Tetragonal Ca6MgCd3InGa from first principles

Ca6MgCd3InGa was modelled from Ca3Mg2Al (P4/mmm) by replacing 75% of the Mg by Cd in an ordered pattern, then replacing Al by Ga, then replacing 50% of the Ga by In in an ordered pattern.

We optimised the atoms and lattice with plane-wave r2SCAN in our DFT code, keeping the symmetry. For comparison we relaxed it with the hybrid HSE06 (our DFT code) and PBEsol (our DFT code).

Computing times, on virtual CPUs of a shared AMD EPYC server
Method | k-points | One run
r2SCAN (our DFT code) | 7×7×7 | 2.6 min on 1 CPU
PBEsol (our DFT code) | 7×7×7 | 99 s on 1 CPU
r2SCAN+D3(BJ) (our DFT code) | 7×7×7 | 2.2 min on 6 CPUs
HSE06 (our DFT code) | 7×7×7 | 86 s on 16 CPUs
One run is the wall time to compute the 12-atom cell from scratch, at fixed geometry with those k-points, plus any analysis of its bands, orbitals and charges, which differs between methods.

HSE06 tends to make a metal's bands too wide and its moments too large, so a GGA is often nearer to measurement. The density of states is a broadened average over interpolated bands, and can be 20% or more from the value at the Fermi level itself.

Tetragonal, I4mm (No. 107), with a = 5.414 Å, c = 22.731 Å
Cd 2a (0, 0, 0.0848), 2a (0, 0, 0.5865), 2a (0, 0, 0.4147)
Mg 2a (0, 0, 0.9144)
In 2a (0, 0, 0.2487)
Ga 2a (0, 0, 0.7511)
Ca 4b (0, 1/2, 0.0025), 4b (0, 1/2, 0.1688), 4b (0, 1/2, 0.3285)

Property | Method and value
Formation energy (eV/atom) | r2SCAN gives −0.372, HSE06 gives −0.325, PBEsol gives −0.350
Volume per atom (Å³) | r2SCAN gives 27.76, HSE06 gives 28.49, PBEsol gives 26.79
Bulk modulus (GPa) | PBEsol gives 35
Density of states within 0.4 eV of E_F (states/eV per atom) | r2SCAN gives 0.57, HSE06 gives 0.51, PBEsol gives 0.61

It has no band gap in r2SCAN. It has none in HSE06 either. r2SCAN-L in the program VASP has no result, as it failed a test of convergence.

At 0 K, r2SCAN finds no imaginary vibration at the zone centre. Its r2SCAN energy of mixing from Ca6MgCd3Ga2 and Ca6MgCd3In2 in the I4mm structure is +5 meV/atom.